Relaxed structures: Ga2AlPAs2

Hydrostatic pressure was applied to Ga2AlPAs2. The atoms and the lattice relaxed at each pressure.

Ga2AlPAs2 (I-4m2), relaxed in SCAN+rVV10 (VASP):
{"group": "I-4m2", "cell": {"a": 3.952, "c": 16.738}, "sites": [["Al", "2b", 0, 0, 0.5], ["As", "4f", 0, 0.5, 0.0851], ["Ga", "4e", 0, 0, 0.1707], ["P", "2d", 0, 0.5, 0.75]]}

Ga2AlPAs2 (I-4m2), at 0.5 GPa, relaxed in r2SCAN (VASP):
{"group": "I-4m2", "cell": {"a": 3.951, "c": 16.747}, "sites": [["Al", "2b", 0, 0, 0.5], ["As", "4f", 0, 0.5, 0.0851], ["Ga", "4e", 0, 0, 0.1706], ["P", "2d", 0, 0.5, 0.75]]}

Ga2AlPAs2 (I-4m2), at 0.5 GPa, relaxed in PBEsol (VASP):
{"group": "I-4m2", "cell": {"a": 3.948, "c": 16.729}, "sites": [["Al", "2b", 0, 0, 0.5], ["As", "4f", 0, 0.5, 0.0856], ["Ga", "4e", 0, 0, 0.171], ["P", "2d", 0, 0.5, 0.75]]}

Ga2AlPAs2 (I-4m2), at 1 GPa, relaxed in r2SCAN (VASP):
{"group": "I-4m2", "cell": {"a": 3.943, "c": 16.713}, "sites": [["Al", "2b", 0, 0, 0.5], ["As", "4f", 0, 0.5, 0.0851], ["Ga", "4e", 0, 0, 0.1706], ["P", "2d", 0, 0.5, 0.75]]}

Ga2AlPAs2 (I-4m2), at 1 GPa, relaxed in PBEsol (VASP):
{"group": "I-4m2", "cell": {"a": 3.939, "c": 16.693}, "sites": [["Al", "2b", 0, 0, 0.5], ["As", "4f", 0, 0.5, 0.0856], ["Ga", "4e", 0, 0, 0.171], ["P", "2d", 0, 0.5, 0.75]]}

Ga2AlPAs2 (I-4m2), at 2 GPa, relaxed in r2SCAN (VASP):
{"group": "I-4m2", "cell": {"a": 3.928, "c": 16.648}, "sites": [["Al", "2b", 0, 0, 0.5], ["As", "4f", 0, 0.5, 0.0851], ["Ga", "4e", 0, 0, 0.1707], ["P", "2d", 0, 0.5, 0.75]]}

Ga2AlPAs2 (I-4m2), at 2 GPa, relaxed in PBEsol (VASP):
{"group": "I-4m2", "cell": {"a": 3.923, "c": 16.626}, "sites": [["Al", "2b", 0, 0, 0.5], ["As", "4f", 0, 0.5, 0.0856], ["Ga", "4e", 0, 0, 0.171], ["P", "2d", 0, 0.5, 0.75]]}
